Computed properties of Sc2TaCo2 (Cmmm)

This crystal was derived from Sc2TaFe2 (Cmmm) by replacing Fe by Co.

Method
We optimised the atoms and lattice with plane-wave r2SCAN in our DFT code, keeping the symmetry. We then ran RPA@r2SCAN (VASP) on the result. For comparison we relaxed it with the hybrid HSE06 (our DFT code) and PBEsol (our DFT code).

Computing times, on virtual CPUs of a shared AMD EPYC server
Method | k-points | One run
r2SCAN (our DFT code) | 12×12×12 | 1.8 min on 1 CPU
r2SCAN (VASP) | 12×12×12 | not given
PBEsol (our DFT code) | 12×12×12 | 61 s on 1 CPU
r2SCAN+rVV10 (our DFT code) | 12×12×12 | 77 s on 1 CPU
HSE06 (our DFT code) | 10×10×10 | 64 s on 8 CPUs
RPA@r2SCAN (VASP) | n/a | not given
PBEsol+DMFT (w2dynamics) | 12×12×12 | not given
One run is the wall time to compute the 5-atom cell from scratch, at fixed geometry with those k-points, plus any analysis of its bands, orbitals and charges, which differs between methods. The RPA's time for a cell covers about twenty starts of its program, on the primitive cell and several k-meshes, which count as one run. DMFT's k-points and times are for primitive cells, which can have fewer atoms, and one run covers its bands and all the iterations of its loop.

A machine-learned potential finds that this structure, once disturbed, distorts and gains at least 34 meV per atom. The properties listed below are for a state with no moment on Co. The RPA's numerical error is about 5 meV per atom in a crystal with a clear gap and 15 in one without, or at times three times that, so it doesn't resolve smaller differences. Its formation energies count from magnetic elements whose own energies can be 0.1 to 0.2 eV per atom off. HSE06 tends to make a metal's bands too wide and its moments too large, so a GGA is often nearer to measurement. The density of states is a broadened average over interpolated bands, and can be 20% or more from the value at the Fermi level itself.

Structure
The crystal is orthorhombic, Cmmm (No. 65), with a = 3.059 Å, b = 18.907 Å, c = 2.953 Å. Its sites are Sc 4i (0, 0.1687, 0); Co 4j (0, 0.4244, 1/2); Ta 2a (0, 0, 0).

Properties
Property | r2SCAN | HSE06 | PBEsol | RPA@r2SCAN
Formation energy (eV/atom) | −0.077 | 0.066 | −0.171 | −0.081
Volume per atom (Å³) | 17.08 | 17.08 | 16.70 | n/a
Density of states at E_F (states/eV per atom) | 1.04 | 0.53 | 1.16 | n/a
Highest phonon at Γ (cm⁻¹) | n/a | n/a | 214 | n/a

It has no band gap in r2SCAN, and the states at the Fermi level are mainly Co d and Sc d. It has none in HSE06 either. Dynamical mean-field theory (PBEsol+DMFT in w2dynamics; U = 7.3 eV and J = 0.88 eV on Co d) describes the paramagnet at 600 K. Such results depend on U and J. The paramagnet is a Fermi liquid. It has a mass enhancement of 1.3 and no large unscreened d moment.

Stability
At 0 K, PBEsol finds no imaginary vibration at the zone centre, though the machine-learned potential MACE-MPA-0 finds it unstable against strain.